Relaxed structures: Ta4TiC5

Films of Ta4TiC5 were cut with (001) or (010) faces. Each has the bulk's composition, and bare surfaces. Indices refer to the conventional cell of the ordered crystal (Immm). On the cubic axes of the simpler crystal in which Ti and Ta aren't told apart, (001) is of the type {110} and (010) is of the type {100}. The in-plane lattice was held at the bulk's, and all atoms relaxed.

The (001) surface of Ta4TiC5 (Immm), 7.8 Å film, relaxed in r2SCAN (VASP):
10
Lattice="4.4333 0 0 0 3.1491 0 0 0 19.2483" pbc="T T F"
C 0 1.575 6.498
Ta 2.217 1.575 6.687
Ta 0 0 8.008
C 2.217 0 8.059
C 0 1.575 9.624
Ti 2.217 1.575 9.624
Ta 0 0 11.24
C 2.217 0 11.189
Ta 2.217 1.575 12.561
C 0 1.575 12.75

The (001) surface of Ta4TiC5 (Immm), 7.8 Å film, relaxed in PBEsol (Quantum ESPRESSO):
10
Lattice="4.4046 0 0 0 3.1271 0 0 0 19.2483" pbc="T T F"
C 0 1.564 6.508
Ta 2.202 1.564 6.708
Ta 0 0 8.029
C 2.202 0 8.082
C 0 1.564 9.624
Ti 2.202 1.564 9.624
Ta 0 0 11.22
C 2.202 0 11.167
Ta 2.202 1.564 12.541
C 0 1.564 12.74
